Relaxed structures: InAlAs2

One point defect at a time was put into InAlAs2: As vacancy (site 1 of 6); In vacancy (site 2 of 3). The perfect cell has 24 atoms. Its lattice was held, and the atoms relaxed.

A neutral As vacancy (site 1 of 6) in InAlAs2 (P1), 24-atom cell, spin-polarized, relaxed in r2SCAN (VASP):
23
Lattice="-0.0013 -4.1481 6.8209 0.0014 -4.148 -6.8209 10.8072 2.0739 -0.0022" pbc="T T T"
As 8.282 -2.094 -6.034
In 8.337 -2.086 -3.413
Al 4.695 -4.143 -3.121
As 9.752 -4.16 -2.633
As 9.749 -0.001 -2.642
As 5.842 -2.039 -2.387
In 2.691 -4.146 -0.777
In 9.627 -4.146 0.004
In 9.672 -0.006 -0.001
Al 5.93 -6.24 0.131
Al 5.929 -2.056 0.132
In 2.414 0.003 0.154
As 1.315 -6.018 0.797
As 1.343 -2.277 0.817
As 8.265 -2.057 0.797
As 4.883 -4.15 0.937
As 4.873 0.003 1.149
Al 1.173 -5.944 3.228
Al 1.196 -2.32 3.256
Al 4.766 -4.155 3.419
In 8.291 -2.073 3.43
As 2.451 -4.154 4.276
As 5.796 -2.111 4.443

A neutral As vacancy (site 1 of 6) in InAlAs2 (P1), 24-atom cell, spin-polarized, relaxed in PBEsol (Quantum ESPRESSO) (doubtful):
23
Lattice="0 -4.1456 6.8078 -0.0005 -4.1457 -6.8079 10.7776 2.0734 0.0004" pbc="T T T"
As 8.254 -2.091 -6.017
In 8.309 -2.081 -3.398
Al 4.661 -4.125 -3.142
As 9.724 -4.145 -2.603
As 9.728 -0.006 -2.628
As 5.819 -2.029 -2.389
In 2.654 -4.144 -0.807
In 9.613 -4.146 0.036
In 9.645 -0.002 0.009
Al 5.903 -6.224 0.116
Al 5.907 -2.05 0.128
In 2.403 0.014 0.17
As 1.328 -5.995 0.81
As 1.35 -2.283 0.808
As 8.247 -2.055 0.803
As 4.838 -4.139 0.912
As 4.866 0.012 1.135
Al 1.182 -2.341 3.242
Al 1.223 -6.033 3.26
Al 4.75 -4.142 3.402
In 8.286 -2.068 3.432
As 2.446 -4.159 4.29
As 5.779 -2.089 4.414

A neutral In vacancy (site 2 of 3) in InAlAs2 (P1), 24-atom cell, spin-polarized, relaxed in r2SCAN (VASP):
23
Lattice="-0.0013 -4.1481 6.8209 0.0014 -4.148 -6.8209 10.8072 2.0739 -0.0022" pbc="T T T"
Al 1.242 -2.078 -3.474
In 8.39 -2.098 -3.48
Al 4.802 -4.151 -3.394
As 2.415 -4.146 -2.67
As 9.742 -0.002 -2.604
As 5.876 -2.069 -2.508
As 9.688 -4.144 -2.423
Al 6.042 -6.196 0.001
In 2.389 -4.19 0
Al 6.013 -2.1 -0.005
In 2.431 0.025 0.017
In 9.532 0.019 0.011
As 8.412 -5.969 0.694
As 8.383 -2.277 0.707
As 1.017 -6.24 0.881
As 4.909 -4.159 0.915
As 4.983 0.01 0.92
As 1.179 -2.078 0.999
Al 4.778 -4.152 3.422
In 8.391 -2.05 3.355
Al 1.196 -2.081 3.475
As 2.406 -4.162 4.164
As 5.874 -2.084 4.317

A neutral In vacancy (site 2 of 3) in InAlAs2 (P1), 24-atom cell, spin-polarized, relaxed in PBEsol (Quantum ESPRESSO):
23
Lattice="0 -4.1456 6.8078 -0.0005 -4.1457 -6.8079 10.7776 2.0734 0.0004" pbc="T T T"
Al 1.223 -2.075 -3.492
In 8.381 -2.104 -3.499
Al 4.792 -4.149 -3.388
As 2.399 -4.139 -2.657
As 9.7 0.003 -2.58
As 5.876 -2.068 -2.509
As 9.626 -4.141 -2.32
Al 6.073 -6.185 0.005
In 2.356 -4.228 0.017
Al 6.025 -2.106 -0.002
In 9.476 0.012 0.046
In 2.425 0.057 0.038
As 8.478 -5.86 0.657
As 8.43 -2.38 0.666
As 0.859 -6.248 0.835
As 4.89 -4.162 0.907
As 4.989 0.018 0.911
As 1.17 -2.076 1.008
In 8.383 -2.033 3.314
Al 4.771 -4.144 3.416
Al 1.16 -2.078 3.496
As 2.393 -4.163 4.168
As 5.881 -2.08 4.303
